Au5Cu3Ni (Fmm2)

This crystal was derived from Au5Cu4 (I4/mmm) by replacing 25% of the Cu by Ni in an ordered pattern.

Structure relaxed by PBEsol in the program VASP. Also run on that structure: r2SCAN (VASP). Relaxed separately: the machine-learned potential SevenNet-0.

Computing times, on virtual CPUs of a shared Intel Xeon server
Method | k-points | One run
PBEsol (VASP) | 9×9×9 | 2.6 min on 6 CPUs
r2SCAN (VASP) | 9×9×9 | 14 min on 8 CPUs
SevenNet-0 | n/a | under 1 s on 1 CPU
One run is the wall time to compute the 9-atom cell from scratch, at fixed geometry with those k-points, plus any analysis of its bands, orbitals and charges, which differs between methods.

The properties listed below are for a state with no moment on Ni. The density of states is a broadened average over interpolated bands, and can be 20% or more from the value at the Fermi level itself.

The crystal is orthorhombic (Fmm2). Its primitive cell in POSCAR format:
Au5Cu3Ni
1.0
-4.2224 4.2224 1.8372
4.2224 -4.2224 1.8372
4.1981 4.1981 -1.8372
Ni Cu Au
1 3 5
Direct
0.3305 0.3305 0.6609
0.6723 0.6723 0.3446
0.3301 0.6679 0.998
0.6679 0.3301 0.998
0.9994 0.9994 0.9987
0.0006 0.3224 0.3231
0.9994 0.6774 0.6768
0.3224 0.0006 0.3231
0.6774 0.9994 0.6768

Formation energy (eV/atom): PBEsol gives −0.011, SevenNet-0 gives 0.016
Volume per atom (Å³): PBEsol gives 14.47, SevenNet-0 gives 15.31
Bulk modulus (GPa): SevenNet-0 gives 147
Density of states within 0.4 eV of E_F (states/eV per atom): PBEsol gives 0.45, r2SCAN gives 0.41

It has no band gap in PBEsol.

At 0 K, SevenNet-0 finds no imaginary vibration in a supercell of 72 atoms. Its PBEsol energy of mixing from Au5Cu4 and Au5Ni4 in the I4/mmm structure is −5 meV/atom.